NbZrPt2S8 (C2/m)

This crystal was modelled from NbSnPt2S8 (C2/m; itself made from SnS2 by substitution) by replacing Sn by Zr.

Method
Structure relaxed by r2SCAN+rVV10 in our DFT code. Also run on that structure: the hybrid HSE06 (our DFT code) and the hybrid HSE12 (our DFT code). Relaxed separately: rVV10 (our DFT code).

Computing times, on virtual CPUs of a shared Intel Xeon server
Method | k-points | One run
r2SCAN+rVV10 (our DFT code) | 9×5×9 | 2.9 min on 2 CPUs
rVV10 (our DFT code) | 9×5×9 | 3.7 min on 1 CPU
OFR2 (VASP) | 9×5×9 | not given
r2SCAN+rVV10 (our DFT code, second run) | 9×5×9 | 2 min on 2 CPUs
HSE06 (our DFT code) | 9×5×9 | 1.9 min on 16 CPUs
HSE12 (our DFT code) | 9×5×9 | 2 min on 16 CPUs
One run is the wall time to compute the 12-atom cell from scratch, at fixed geometry with those k-points, plus any analysis of its bands, orbitals and charges, which differs between methods.

The formation energy's elemental references include the S8 molecule. HSE06 tends to make a metal's bands too wide and its moments too large, so a GGA is often nearer to measurement. HSE12 tends to make a metal's bands too wide and its moments too large, so a GGA is often nearer to measurement. HSE12 is a refit of the screened hybrid HSE06, with more exact exchange. The density of states is a broadened average over interpolated bands, and can be 20% or more from the value at the Fermi level itself.

Structure
The crystal is monoclinic, C2/m (No. 12), with a = 23.065 Å, b = 3.522 Å, c = 6.120 Å, β = 105.2°. Its sites are S 4i (0.6942, 0, 0.027), 4i (0.0666, 0, 0.725), 4i (0.1944, 0, 0.528), 4i (0.5674, 0, 0.243); Nb 2d (0, 1/2, 1/2); Zr 2a (0, 0, 0); Pt 4i (0.2499, 0, 0.250).

Properties
Method | Formation energy (eV/atom) | Volume per atom (Å³) | Density of states within 0.4 eV of E_F (states/eV per atom)
r2SCAN+rVV10 | −1.023 | 19.99 | 0.24
HSE06 | n/a | n/a | 0.19
rVV10 | −0.927 | 20.45 | 0.28
HSE12 | n/a | n/a | 0.17

It has no band gap in r2SCAN+rVV10, and the states at the Fermi level are mainly Nb d and S p. It has none in HSE06 or HSE12 either. The tight-binding model GFN1-xTB has no result, as it relaxes the crystal to another structure.